Relaxed structures: Ca3CrN3

One point defect at a time was put into Ca3CrN3: N vacancy (site 2 of 2); Ca vacancy (site 1 of 2); Cr vacancy. The perfect cell has 28 atoms. Its lattice was held, and the atoms relaxed.

Ca3CrN3 (Cmcm), spin-polarized, relaxed in r2SCAN:
{"group": "Cmcm", "cell": {"a": 8.429, "b": 10.212, "c": 5.019}, "sites": [["Ca", "4c", 0, 0.107, 0.25], ["Ca", "8g", 0.2153, 0.3824, 0.25], ["Cr", "4c", 0, 0.3056, 0.75], ["N", "4c", 0, 0.1258, 0.75], ["N", "8g", 0.1918, 0.3725, 0.75]]}

A neutral N vacancy (site 2 of 2) in Ca3CrN3 (Cmcm), 28-atom cell, spin-polarized, relaxed in r2SCAN:
27
Lattice="-4.2144 -5.106 -5.0186 -4.2144 5.106 -5.0186 4.2144 5.106 -5.0186" pbc="T T T"
Ca -4.203 4.015 -13.8
N -5.839 1.34 -11.292
N -2.585 1.287 -11.292
Cr -4.194 1.985 -11.292
N -4.201 3.812 -11.292
Ca -1.79 3.915 -11.292
N -1.712 6.372 -11.292
Ca -6.026 1.205 -8.776
Ca -2.405 1.199 -8.817
N -0.011 1.29 -8.794
Cr -0.007 3.12 -8.777
N -1.63 3.794 -8.758
Ca -4.203 4.015 -8.784
Ca -1.812 6.311 -8.789
Ca -2.373 -1.295 -6.273
Ca 0.117 1.088 -6.273
Cr -4.306 1.995 -6.273
N -4.201 3.819 -6.273
Ca 1.811 3.91 -6.273
Ca -1.782 4.01 -6.273
N -2.605 -1.296 -3.77
N -0.011 1.29 -3.752
Cr -0.007 3.12 -3.77
N -1.63 3.794 -3.789
N 1.609 3.81 -3.758
Ca -2.405 1.199 -3.73
Ca -0.01 1.095 -1.255

A neutral N vacancy (site 2 of 2) in Ca3CrN3 (Cmcm), 28-atom cell, spin-polarized, relaxed in PBEsol:
27
Lattice="-4.1542 -5.0568 -4.9964 -4.1542 5.0568 -4.9964 4.1542 5.0568 -4.9964" pbc="T T T"
Ca -4.151 3.961 -13.733
N -5.764 1.301 -11.242
N -2.53 1.272 -11.242
Cr -4.136 1.987 -11.242
N -4.136 3.77 -11.242
Ca -1.739 3.858 -11.242
N -1.643 6.311 -11.242
Ca -5.905 1.193 -8.754
Ca -2.398 1.185 -8.763
Ca -4.151 3.961 -8.751
N 0.003 1.281 -8.733
Cr -0.001 3.068 -8.738
N -1.604 3.77 -8.723
Ca -1.751 6.25 -8.733
Ca -2.374 -1.27 -6.245
Ca 0.089 1.08 -6.245
Cr -4.275 2.028 -6.245
N -4.159 3.755 -6.245
Ca -1.746 3.948 -6.245
Ca 1.733 3.908 -6.245
N -2.553 -1.28 -3.754
N 0.003 1.281 -3.758
Cr -0.001 3.068 -3.753
N -1.604 3.77 -3.768
Ca -2.398 1.185 -3.728
N 1.601 3.777 -3.741
Ca -0.012 1.105 -1.249

A neutral Ca vacancy (site 1 of 2) in Ca3CrN3 (Cmcm), 28-atom cell, spin-polarized, relaxed in r2SCAN:
{"group": "Imm2", "cell": {"a": 8.429, "b": 10.037, "c": 10.212}, "sites": [["Ca", "2a", 0, 0, 0.1105], ["Ca", "4c", 0.2052, 0.5, 0.369], ["Ca", "4c", 0.2185, 0, 0.3926], ["Ca", "4d", 0, 0.258, 0.9025], ["Ca", "8e", 0.2198, 0.2475, 0.6205], ["Cr", "2a", 0, 0, 0.7048], ["Cr", "2b", 0, 0.5, 0.6858], ["Cr", "4d", 0, 0.2414, 0.3077], ["N", "2a", 0, 0, 0.8752], ["N", "2b", 0, 0.5, 0.8521], ["N", "4c", 0.1784, 0, 0.6292], ["N", "4c", 0.1844, 0.5, 0.6126], ["N", "4d", 0, 0.2357, 0.1317], ["N", "8e", 0.1946, 0.2464, 0.3729]]}

A neutral Ca vacancy (site 1 of 2) in Ca3CrN3 (Cmcm), 28-atom cell, spin-polarized, relaxed in PBEsol:
{"group": "Imm2", "cell": {"a": 8.308, "b": 9.993, "c": 10.114}, "sites": [["Ca", "2a", 0, 0, 0.1095], ["Ca", "4c", 0.2058, 0.5, 0.3687], ["Ca", "4c", 0.2181, 0, 0.3917], ["Ca", "4d", 0, 0.2565, 0.9003], ["Ca", "8e", 0.2145, 0.2486, 0.6198], ["Cr", "2a", 0, 0, 0.703], ["Cr", "2b", 0, 0.5, 0.6855], ["Cr", "4d", 0, 0.2419, 0.3058], ["N", "2a", 0, 0, 0.8772], ["N", "2b", 0, 0.5, 0.8538], ["N", "4c", 0.1822, 0, 0.6276], ["N", "4c", 0.1889, 0.5, 0.6114], ["N", "4d", 0, 0.2385, 0.1354], ["N", "8e", 0.1929, 0.246, 0.3756]]}

A neutral Cr vacancy in Ca3CrN3 (Cmcm), 28-atom cell, spin-polarized, relaxed in r2SCAN:
{"group": "Imm2", "cell": {"a": 8.429, "b": 10.037, "c": 10.212}, "sites": [["Ca", "2a", 0, 0, 0.1071], ["Ca", "2b", 0, 0.5, 0.1198], ["Ca", "4c", 0.2151, 0.5, 0.3884], ["Ca", "4c", 0.2346, 0, 0.3626], ["Ca", "4d", 0, 0.2625, 0.8985], ["Ca", "8e", 0.2114, 0.2662, 0.6162], ["Cr", "2a", 0, 0, 0.6984], ["Cr", "4d", 0, 0.251, 0.3019], ["N", "2a", 0, 0, 0.8663], ["N", "2b", 0, 0.5, 0.9067], ["N", "4c", 0.1832, 0, 0.6263], ["N", "4c", 0.233, 0.5, 0.6132], ["N", "4d", 0, 0.2535, 0.1343], ["N", "8e", 0.1865, 0.2479, 0.3726]]}

A neutral Cr vacancy in Ca3CrN3 (Cmcm), 28-atom cell, spin-polarized, relaxed in PBEsol:
{"group": "Imm2", "cell": {"a": 8.308, "b": 9.993, "c": 10.114}, "sites": [["Ca", "2a", 0, 0, 0.1078], ["Ca", "2b", 0, 0.5, 0.12], ["Ca", "4c", 0.2132, 0.5, 0.3874], ["Ca", "4c", 0.2328, 0, 0.3639], ["Ca", "4d", 0, 0.2617, 0.8979], ["Ca", "8e", 0.2101, 0.2661, 0.6164], ["Cr", "2a", 0, 0, 0.6978], ["Cr", "4d", 0, 0.2507, 0.3023], ["N", "2a", 0, 0, 0.8669], ["N", "2b", 0, 0.5, 0.9059], ["N", "4c", 0.1859, 0, 0.6254], ["N", "4c", 0.2315, 0.5, 0.6131], ["N", "4d", 0, 0.2529, 0.1335], ["N", "8e", 0.189, 0.2479, 0.3732]]}
